Relaxed structures: YAlO3

In YAlO3, every Y atom was replaced by In, La or Bi. Each began in the structure of YAlO3, and the atoms and the lattice relaxed within its symmetry.

BiAlO3 (I4/mcm), held on the lattice of YAlO3, relaxed in PBE (VASP):
{"group": "I4/mcm", "cell": {"a": 5.249, "c": 7.475}, "sites": [["Al", "4c", 0, 0, 0], ["Bi", "4b", 0, 0.5, 0.25], ["O", "4a", 0, 0, 0.25], ["O", "8h", 0.2087, 0.2913, 0]]}
